Computed properties of Ca3BaO (Pm-3m)

This crystal was built from Sr3PbO (Pm-3m) by replacing Sr by Ca, then replacing Pb by Ba.

Structure relaxed by PBEsol in the program VASP. Relaxed separately: the machine-learned potential SevenNet-0.

Computing times, on virtual CPUs of a shared server
Method | k-points | One run
PBEsol (VASP) | 7×7×7 | 41 s on 1 CPU
revTPSS (VASP) | 7×7×7 | 3.4 min on 1 CPU
SevenNet-0 | n/a | under 1 s on 1 CPU
One run is the wall time to compute the 5-atom cell from scratch, at fixed geometry with those k-points, plus any analysis of its bands, orbitals and charges, which differs between methods.

A machine-learned potential finds that this structure, once disturbed, distorts and gains at least 243 meV per atom. The density of states is a broadened average over interpolated bands, and can be 20% or more from the value at the Fermi level itself.

Property | PBEsol | SevenNet-0
Formation energy (eV/atom) | −0.832 | −0.943
Volume per atom (Å³) | 29.18 | 29.29
Bulk modulus (GPa) | n/a | 27
Density of states at E_F (states/eV per atom) | 0.67 | n/a
Highest phonon at Γ (cm⁻¹) | 215 | 182

It has no band gap in PBEsol, and the states at the Fermi level are mainly Ca d and Ba d.

At 0 K, PBEsol finds it unstable, with imaginary vibration at the zone centre (down to 175i cm⁻¹).

data_Ca3BaO
_symmetry_space_group_name_H-M 'Pm-3m'
_symmetry_Int_Tables_number 221
_cell_length_a 5.264
_cell_length_b 5.264
_cell_length_c 5.264
_cell_angle_alpha 90
_cell_angle_beta 90
_cell_angle_gamma 90
loop_
_atom_site_label
_atom_site_fract_x
_atom_site_fract_y
_atom_site_fract_z
O1 0.5 0.5 0.5
Ca1 0 0.5 0.5
Ba1 0 0 0